Orthorhombic Ta2NbWSe8 from first principles

The starting structure is that of WSe2 (P6_3/mmc), with 1/2 of the W replaced by Ta and 1/4 of the W replaced by Nb in one ordered arrangement.

How was it computed?
We optimised the atoms and lattice with plane-wave r2SCAN+rVV10 in VASP, keeping the symmetry. We then ran the hybrid HSE06 (VASP) and LDA (GPAW) on the result. For comparison we relaxed it with rev-vdW-DF2 (VASP).

Computing times, on virtual CPUs of a shared AMD EPYC server
Method | k-points | One run
r2SCAN+rVV10 (VASP) | 10×3×6 | not given
rev-vdW-DF2 (VASP) | 10×3×6 | not given
LDA (GPAW) | 10×3×6 | 3.6 min on 6 CPUs
LAK (VASP) | 10×3×6 | not given
TM (VASP) | 10×3×6 | not given
HSE06 (VASP) | 10×4×6 | not given
One run is the wall time to compute the 12-atom cell from scratch, at fixed geometry with those k-points, plus any analysis of its bands, orbitals and charges, which differs between methods. HSE06 (VASP) takes its exact exchange from every second k-point along each axis.

HSE06 tends to make a metal's bands too wide and its moments too large, so a GGA is often nearer to measurement. The density of states is a broadened average over interpolated bands, and can be 20% or more from the value at the Fermi level itself.

What does the calculation predict?
Property | r2SCAN+rVV10 | HSE06 | rev-vdW-DF2 | LDA
Formation energy (eV/atom) | −0.852 | n/a | −0.752 | n/a
Volume per atom (Å³) | 22.04 | n/a | 21.76 | n/a
Density of states within 0.4 eV of E_F (states/eV per atom) | 0.53 | 0.37 | 0.61 | 0.60

It has no band gap in r2SCAN+rVV10, and the states at the Fermi level are mainly Ta d, Nb d and Se p. It has none in HSE06 either.

Where are the atoms?
The crystal is orthorhombic (Pmm2). Its primitive cell in extended XYZ format, in Å:
12
Lattice="0 3.4191 0 0 0 13.0119 5.9439 0 0" pbc="T T T"
Se 3.983 0 8.128
Se 4.961 1.71 1.641
Se 3.983 0 4.884
Se 4.961 1.71 11.371
Se 0.969 1.71 8.173
Se 1.982 0 1.707
Se 0.969 1.71 4.839
Se 1.982 0 11.305
Nb 1.053 1.71 0
Ta 3.897 0 0
Ta 1.942 0 6.506
W 4.982 1.71 6.506